Relaxed structures: HfTiO4

In HfTiO4, a fraction x of the Ti atoms was replaced by Ge. Every composition used one cell of 12 atoms with 2 of these sites, and the atoms and the lattice relaxed.

Hf2TiGeO8 (P1), relaxed in PBE (VASP):
12
Lattice="4.9252 -0.0279 0.3053 -0.0299 4.9822 0.0327 0.3147 0.0336 5.3419" pbc="T T T"
Hf 1.177 3.56 0.263
O 4.387 4.739 0.968
O 2.469 2.213 1.195
O 2.085 4.703 1.973
O 5 2.722 2.266
Ge 3.634 3.895 2.634
Hf 1.33 1.412 2.93
O 4.514 0.196 3.591
O 2.693 2.8 3.85
O 2.156 0.326 4.613
O 0.275 2.273 4.613
Ti 3.768 1.075 5.322
